Relaxed structures: PuRuB4

A uniaxial stress strained PuRuB4 along [010]. Positive strain is tensile. Indices refer to the conventional cell of the ordered crystal (Cmmm). The atoms and the rest of the lattice relaxed, so that the only stress is the imposed one.

PuRuB4 (Cmmm), spin-polarized, not the ground state, relaxed in PBEsol (our DFT code):
{"group": "Cmmm", "cell": {"a": 7.318, "b": 9.371, "c": 3.471}, "sites": [["B", "4h", 0.1236, 0.5, 0.5], ["B", "4j", 0, 0.0924, 0.5], ["B", "8q", 0.223, 0.1581, 0.5], ["Pu", "4i", 0, 0.3001, 0], ["Ru", "4g", 0.1819, 0, 0]]}

PuRuB4 (Cmmm), spin-polarized, not the ground state, relaxed in r2SCAN (VASP):
{"group": "Cmmm", "cell": {"a": 7.383, "b": 9.438, "c": 3.536}, "sites": [["B", "4h", 0.1254, 0.5, 0.5], ["B", "4j", 0, 0.0912, 0.5], ["B", "8q", 0.2211, 0.1576, 0.5], ["Pu", "4i", 0, 0.3002, 0], ["Ru", "4g", 0.1843, 0, 0]]}

PuRuB4 (Cmmm), +1% uniaxial strain along [010], spin-polarized, not the ground state, relaxed in PBEsol (our DFT code):
{"group": "Cmmm", "cell": {"a": 7.312, "b": 9.465, "c": 3.46}, "sites": [["B", "4h", 0.1233, 0.5, 0.5], ["B", "4j", 0, 0.0921, 0.5], ["B", "8q", 0.2231, 0.1581, 0.5], ["Pu", "4i", 0, 0.2998, 0], ["Ru", "4g", 0.1819, 0, 0]]}

PuRuB4 (Cmmm), +2% uniaxial strain along [010], spin-polarized, not the ground state, relaxed in PBEsol (our DFT code):
{"group": "Cmmm", "cell": {"a": 7.307, "b": 9.558, "c": 3.45}, "sites": [["B", "4h", 0.123, 0.5, 0.5], ["B", "4j", 0, 0.0918, 0.5], ["B", "8q", 0.2231, 0.1581, 0.5], ["Pu", "4i", 0, 0.2995, 0], ["Ru", "4g", 0.182, 0, 0]]}

PuRuB4 (Cmmm), +3% uniaxial strain along [010], spin-polarized, not the ground state, relaxed in PBEsol (our DFT code):
{"group": "Cmmm", "cell": {"a": 7.302, "b": 9.652, "c": 3.439}, "sites": [["B", "4h", 0.1227, 0.5, 0.5], ["B", "4j", 0, 0.0915, 0.5], ["B", "8q", 0.2231, 0.158, 0.5], ["Pu", "4i", 0, 0.2992, 0], ["Ru", "4g", 0.1821, 0, 0]]}

PuRuB4 (Cmmm), +3% uniaxial strain along [010], spin-polarized, not the ground state, relaxed in r2SCAN (VASP):
{"group": "Cmmm", "cell": {"a": 7.364, "b": 9.721, "c": 3.509}, "sites": [["B", "4h", 0.1244, 0.5, 0.5], ["B", "4j", 0, 0.0902, 0.5], ["B", "8q", 0.2211, 0.1568, 0.5], ["Pu", "4i", 0, 0.2995, 0], ["Ru", "4g", 0.1845, 0, 0]]}

PuRuB4 (Cmmm), +3% uniaxial strain along [010], other dimensions held, spin-polarized, not the ground state, relaxed in PBEsol (our DFT code):
{"group": "Cmmm", "cell": {"a": 7.318, "b": 9.652, "c": 3.471}, "sites": [["B", "4h", 0.1232, 0.5, 0.5], ["B", "4j", 0, 0.0914, 0.5], ["B", "8q", 0.2229, 0.1578, 0.5], ["Pu", "4i", 0, 0.2992, 0], ["Ru", "4g", 0.1821, 0, 0]]}
